Relaxed structures: Y2CrN

In Y2CrN, a fraction x of the Cr atoms was replaced by Al. Every composition used one cell of 12 atoms with 3 of these sites, and the atoms and the lattice relaxed.

Y2CrN (C2/m), spin-polarized, relaxed in r2SCAN:
{"group": "C2/m", "cell": {"a": 5.981, "b": 3.453, "c": 8.182, "beta": 104.09}, "sites": [["Cr", "2a", 0, 0, 0], ["N", "2d", 0, 0.5, 0.5], ["Y", "4i", 0.224, 0, 0.6721]]}

Y2CrN (C2/m), spin-polarized, relaxed in HSEsol:
{"group": "C2/m", "cell": {"a": 5.934, "b": 3.425, "c": 8.204, "beta": 103.94}, "sites": [["Cr", "2a", 0, 0, 0], ["N", "2d", 0, 0.5, 0.5], ["Y", "4i", 0.2228, 0, 0.6687]]}

Y6AlCr2N3 (C2/m), spin-polarized, not the ground state, relaxed in PBEsol:
{"group": "C2/m", "cell": {"a": 5.914, "b": 10.23, "c": 7.891, "beta": 104.46}, "sites": [["Al", "2a", 0, 0, 0], ["Cr", "4g", 0, 0.3306, 0], ["N", "2d", 0, 0.5, 0.5], ["N", "4h", 0, 0.1648, 0.5], ["Y", "4i", 0.2252, 0, 0.6787], ["Y", "8j", 0.2264, 0.334, 0.6773]]}

Y6AlCr2N3 (C2/m), spin-polarized, not the ground state, relaxed in HSE06:
{"group": "C2/m", "cell": {"a": 6.004, "b": 10.392, "c": 8.071, "beta": 104.35}, "sites": [["Al", "2a", 0, 0, 0], ["Cr", "4g", 0, 0.331, 0], ["N", "2d", 0, 0.5, 0.5], ["N", "4h", 0, 0.1644, 0.5], ["Y", "4i", 0.2238, 0, 0.6749], ["Y", "8j", 0.2253, 0.334, 0.6737]]}

Y6AlCr2N3 (C2/m), spin-polarized, not the ground state, relaxed in HSEsol:
{"group": "C2/m", "cell": {"a": 5.951, "b": 10.305, "c": 8.002, "beta": 104.39}, "sites": [["Al", "2a", 0, 0, 0], ["Cr", "4g", 0, 0.3306, 0], ["N", "2d", 0, 0.5, 0.5], ["N", "4h", 0, 0.1644, 0.5], ["Y", "4i", 0.2239, 0, 0.6755], ["Y", "8j", 0.2256, 0.3342, 0.6737]]}

Y6Al2CrN3 (C2/m), spin-polarized, not the ground state, unstable to distortion according to a learned potential, relaxed in PBEsol:
{"group": "C2/m", "cell": {"a": 5.943, "b": 10.292, "c": 7.875, "beta": 104.64}, "sites": [["Al", "4g", 0, 0.3377, 0], ["Cr", "2a", 0, 0, 0], ["N", "2d", 0, 0.5, 0.5], ["N", "4h", 0, 0.1688, 0.5], ["Y", "4i", 0.2271, 0, 0.6746], ["Y", "8j", 0.2251, 0.3321, 0.6779]]}

Y6Al2CrN3 (C2/m), spin-polarized, not the ground state, unstable to distortion according to a learned potential, relaxed in HSE06:
{"group": "C2/m", "cell": {"a": 6.035, "b": 10.461, "c": 7.944, "beta": 104.85}, "sites": [["Al", "4g", 0, 0.3404, 0], ["Cr", "2a", 0, 0, 0], ["N", "2d", 0, 0.5, 0.5], ["N", "4h", 0, 0.1689, 0.5], ["Y", "4i", 0.229, 0, 0.6718], ["Y", "8j", 0.2243, 0.3308, 0.6775]]}

Y6Al2CrN3 (C2/m), spin-polarized, not the ground state, unstable to distortion according to a learned potential, relaxed in HSEsol:
{"group": "C2/m", "cell": {"a": 5.982, "b": 10.371, "c": 7.9, "beta": 104.81}, "sites": [["Al", "4g", 0, 0.34, 0], ["Cr", "2a", 0, 0, 0], ["N", "2d", 0, 0.5, 0.5], ["N", "4h", 0, 0.1688, 0.5], ["Y", "4i", 0.2287, 0, 0.6718], ["Y", "8j", 0.2244, 0.331, 0.6772]]}

Y2AlN (C2/m), relaxed in r2SCAN:
{"group": "C2/m", "cell": {"a": 6.073, "b": 3.505, "c": 7.842, "beta": 104.95}, "sites": [["Al", "2a", 0, 0, 0], ["N", "2d", 0, 0.5, 0.5], ["Y", "4i", 0.2267, 0, 0.6794]]}

Y2AlN (C2/m), relaxed in PBEsol:
{"group": "C2/m", "cell": {"a": 5.988, "b": 3.457, "c": 7.828, "beta": 104.79}, "sites": [["Al", "2a", 0, 0, 0], ["N", "2d", 0, 0.5, 0.5], ["Y", "4i", 0.2262, 0, 0.6774]]}

Y2AlN (C2/m), relaxed in HSE06:
{"group": "C2/m", "cell": {"a": 6.061, "b": 3.498, "c": 7.83, "beta": 104.91}, "sites": [["Al", "2a", 0, 0, 0], ["N", "2d", 0, 0.5, 0.5], ["Y", "4i", 0.2264, 0, 0.679]]}

Y2AlN (C2/m), relaxed in HSEsol:
{"group": "C2/m", "cell": {"a": 6.013, "b": 3.467, "c": 7.794, "beta": 104.81}, "sites": [["Al", "2a", 0, 0, 0], ["N", "2d", 0, 0.5, 0.5], ["Y", "4i", 0.226, 0, 0.6784]]}
